Relaxed structures: Na2O

Superlattices of Na2O and Ag2O were built with (001) interfaces. Each has n planes of Na and then n of Ag, and n was varied. Each stands free: its atoms and lattice relaxed, so the two kinds of layer share one in-plane lattice. The two pure crystals are given unstrained, in the same structure.

Ag2O (Fm-3m), unstable to distortion according to a learned potential, relaxed in PBEsol (GPAW):
{"group": "Fm-3m", "cell": {"a": 5.659}, "sites": [["Ag", "8c", 0.25, 0.25, 0.25], ["O", "4a", 0, 0, 0]]}
